Relaxed structures: Ta4ZnGaC2

In Ta4ZnGaC2, one Ga atom in 4 was replaced by Ge, Cd or Sn. All runs used one cell of 32 atoms, in which the atoms and the lattice relaxed.

Ta4ZnGaC2 (P-6m2), relaxed in r2SCAN+rVV10:
{"group": "P-6m2", "cell": {"a": 3.102, "c": 13.527}, "sites": [["C", "2i", "2/3", "1/3", 0.2497], ["Ga", "1d", "1/3", "2/3", 0.5], ["Ta", "2g", 0, 0, 0.3413], ["Ta", "2h", "1/3", "2/3", 0.1608], ["Zn", "1a", 0, 0, 0]]}

Ta4ZnGaC2 (P-6m2), relaxed in HSE06:
{"group": "P-6m2", "cell": {"a": 3.105, "c": 13.649}, "sites": [["C", "2i", "2/3", "1/3", 0.2503], ["Ga", "1d", "1/3", "2/3", 0.5], ["Ta", "2g", 0, 0, 0.3406], ["Ta", "2h", "1/3", "2/3", 0.163], ["Zn", "1a", 0, 0, 0]]}

Ge substituting for Ga in Ta4ZnGaC2 (P-6m2), 1 in 4, relaxed in r2SCAN:
{"group": "P-6m2", "cell": {"a": 6.239, "c": 13.486}, "sites": [["C", "2i", "2/3", "1/3", 0.2513], ["C", "6n", 0.1663, 0.3326, 0.2506], ["Ga", "3k", 0.0062, 0.5031, 0.5], ["Ge", "1b", 0, 0, 0.5], ["Ta", "2g", 0, 0, 0.162], ["Ta", "2h", "1/3", "2/3", 0.3411], ["Ta", "6n", 0.3325, 0.1663, 0.3427], ["Ta", "6n", 0.5002, 0.0003, 0.1625], ["Zn", "1c", "1/3", "2/3", 0], ["Zn", "3j", 0.3346, 0.1673, 0]]}

Ge substituting for Ga in Ta4ZnGaC2 (P-6m2), 1 in 4, relaxed in PBEsol:
{"group": "P-6m2", "cell": {"a": 6.212, "c": 13.411}, "sites": [["C", "2i", "2/3", "1/3", 0.2511], ["C", "6n", 0.1663, 0.3326, 0.2504], ["Ga", "3k", 0.0058, 0.5029, 0.5], ["Ge", "1b", 0, 0, 0.5], ["Ta", "2g", 0, 0, 0.1618], ["Ta", "2h", "1/3", "2/3", 0.3408], ["Ta", "6n", 0.3326, 0.1663, 0.3423], ["Ta", "6n", 0.5001, 0.0003, 0.1622], ["Zn", "1c", "1/3", "2/3", 0], ["Zn", "3j", 0.3344, 0.1672, 0]]}

Ge substituting for Ga in Ta4ZnGaC2 (P-6m2), 1 in 4, relaxed in r2SCAN+rVV10:
{"group": "P-6m2", "cell": {"a": 6.222, "c": 13.449}, "sites": [["C", "2i", "2/3", "1/3", 0.2511], ["C", "6n", 0.1663, 0.3325, 0.2504], ["Ga", "3k", 0.0061, 0.503, 0.5], ["Ge", "1b", 0, 0, 0.5], ["Ta", "2g", 0, 0, 0.1614], ["Ta", "2h", "1/3", "2/3", 0.3411], ["Ta", "6n", 0.3326, 0.1663, 0.3428], ["Ta", "6n", 0.5002, 0.0003, 0.1619], ["Zn", "1c", "1/3", "2/3", 0], ["Zn", "3j", 0.3346, 0.1673, 0]]}

Ge substituting for Ga in Ta4ZnGaC2 (P-6m2), 1 in 4, relaxed in HSE06:
{"group": "P-6m2", "cell": {"a": 6.226, "c": 13.562}, "sites": [["C", "2i", "2/3", "1/3", 0.2523], ["C", "6n", 0.1663, 0.3326, 0.2514], ["Ga", "3k", 0.0061, 0.5031, 0.5], ["Ge", "1b", 0, 0, 0.5], ["Ta", "2g", 0, 0, 0.1639], ["Ta", "2h", "1/3", "2/3", 0.3409], ["Ta", "6n", 0.3324, 0.1662, 0.3426], ["Ta", "6n", 0.5002, 0.0004, 0.1644], ["Zn", "1c", "1/3", "2/3", 0], ["Zn", "3j", 0.3342, 0.1671, 0]]}

Cd substituting for Ga in Ta4ZnGaC2 (P-6m2), 1 in 4, relaxed in r2SCAN:
{"group": "P-6m2", "cell": {"a": 6.223, "c": 13.719}, "sites": [["C", "2i", "2/3", "1/3", 0.2461], ["C", "6n", 0.1673, 0.3347, 0.2473], ["Cd", "1b", 0, 0, 0.5], ["Ga", "3k", 0.5041, 0.0081, 0.5], ["Ta", "2g", 0, 0, 0.1599], ["Ta", "2h", "1/3", "2/3", 0.3392], ["Ta", "6n", 0.001, 0.5005, 0.1591], ["Ta", "6n", 0.3354, 0.1677, 0.3358], ["Zn", "1c", "1/3", "2/3", 0], ["Zn", "3j", 0.33, 0.165, 0]]}

Cd substituting for Ga in Ta4ZnGaC2 (P-6m2), 1 in 4, relaxed in PBEsol:
{"group": "P-6m2", "cell": {"a": 6.199, "c": 13.632}, "sites": [["C", "2i", "2/3", "1/3", 0.2462], ["C", "6n", 0.1673, 0.3345, 0.2473], ["Cd", "1b", 0, 0, 0.5], ["Ga", "3k", 0.5033, 0.0066, 0.5], ["Ta", "2g", 0, 0, 0.16], ["Ta", "2h", "1/3", "2/3", 0.3386], ["Ta", "6n", 0.0009, 0.5004, 0.1592], ["Ta", "6n", 0.3353, 0.1676, 0.3356], ["Zn", "1c", "1/3", "2/3", 0], ["Zn", "3j", 0.3305, 0.1653, 0]]}

Cd substituting for Ga in Ta4ZnGaC2 (P-6m2), 1 in 4, relaxed in r2SCAN+rVV10:
{"group": "P-6m2", "cell": {"a": 6.207, "c": 13.674}, "sites": [["C", "2i", "2/3", "1/3", 0.2461], ["C", "6n", 0.1673, 0.3347, 0.2472], ["Cd", "1b", 0, 0, 0.5], ["Ga", "3k", 0.504, 0.0081, 0.5], ["Ta", "2g", 0, 0, 0.1595], ["Ta", "2h", "1/3", "2/3", 0.3394], ["Ta", "6n", 0.0009, 0.5005, 0.1587], ["Ta", "6n", 0.3354, 0.1677, 0.3361], ["Zn", "1c", "1/3", "2/3", 0], ["Zn", "3j", 0.3298, 0.1649, 0]]}

Cd substituting for Ga in Ta4ZnGaC2 (P-6m2), 1 in 4, relaxed in HSE06:
{"group": "P-6m2", "cell": {"a": 6.21, "c": 13.812}, "sites": [["C", "2i", "2/3", "1/3", 0.247], ["C", "6n", 0.1673, 0.3345, 0.2481], ["Cd", "1b", 0, 0, 0.5], ["Ga", "3k", 0.5035, 0.0069, 0.5], ["Ta", "2g", 0, 0, 0.1618], ["Ta", "2h", "1/3", "2/3", 0.3385], ["Ta", "6n", 0.0009, 0.5004, 0.1612], ["Ta", "6n", 0.3352, 0.1676, 0.3356], ["Zn", "1c", "1/3", "2/3", 0], ["Zn", "3j", 0.3314, 0.1657, 0]]}

Sn substituting for Ga in Ta4ZnGaC2 (P-6m2), 1 in 4, relaxed in r2SCAN:
{"group": "P-6m2", "cell": {"a": 6.235, "c": 13.67}, "sites": [["C", "2i", "2/3", "1/3", 0.2468], ["C", "6n", 0.167, 0.3339, 0.248], ["Ga", "3k", 0.5009, 0.0017, 0.5], ["Sn", "1b", 0, 0, 0.5], ["Ta", "2g", 0, 0, 0.1606], ["Ta", "2h", "1/3", "2/3", 0.3399], ["Ta", "6n", 0.0008, 0.5004, 0.1602], ["Ta", "6n", 0.3364, 0.1682, 0.3377], ["Zn", "1c", "1/3", "2/3", 0], ["Zn", "3j", 0.3317, 0.1658, 0]]}

Sn substituting for Ga in Ta4ZnGaC2 (P-6m2), 1 in 4, relaxed in PBEsol:
{"group": "P-6m2", "cell": {"a": 6.211, "c": 13.583}, "sites": [["C", "2i", "2/3", "1/3", 0.2466], ["C", "6n", 0.167, 0.3339, 0.2478], ["Ga", "3k", 0.5006, 0.0012, 0.5], ["Sn", "1b", 0, 0, 0.5], ["Ta", "2g", 0, 0, 0.1605], ["Ta", "2h", "1/3", "2/3", 0.3393], ["Ta", "6n", 0.0008, 0.5004, 0.16], ["Ta", "6n", 0.3363, 0.1681, 0.3373], ["Zn", "1c", "1/3", "2/3", 0], ["Zn", "3j", 0.3318, 0.1659, 0]]}

Sn substituting for Ga in Ta4ZnGaC2 (P-6m2), 1 in 4, relaxed in r2SCAN+rVV10:
{"group": "P-6m2", "cell": {"a": 6.219, "c": 13.63}, "sites": [["C", "2i", "2/3", "1/3", 0.2466], ["C", "6n", 0.167, 0.334, 0.2479], ["Ga", "3k", 0.5009, 0.0019, 0.5], ["Sn", "1b", 0, 0, 0.5], ["Ta", "2g", 0, 0, 0.1601], ["Ta", "2h", "1/3", "2/3", 0.34], ["Ta", "6n", 0.0009, 0.5004, 0.1597], ["Ta", "6n", 0.3363, 0.1682, 0.3377], ["Zn", "1c", "1/3", "2/3", 0], ["Zn", "3j", 0.3316, 0.1658, 0]]}

Sn substituting for Ga in Ta4ZnGaC2 (P-6m2), 1 in 4, relaxed in HSE06:
{"group": "P-6m2", "cell": {"a": 6.224, "c": 13.736}, "sites": [["C", "2i", "2/3", "1/3", 0.2479], ["C", "6n", 0.1669, 0.3338, 0.2489], ["Ga", "3k", 0.5004, 0.0008, 0.5], ["Sn", "1b", 0, 0, 0.5], ["Ta", "2g", 0, 0, 0.1625], ["Ta", "2h", "1/3", "2/3", 0.3396], ["Ta", "6n", 0.0007, 0.5003, 0.1622], ["Ta", "6n", 0.3359, 0.168, 0.3378], ["Zn", "1c", "1/3", "2/3", 0], ["Zn", "3j", 0.3322, 0.1661, 0]]}
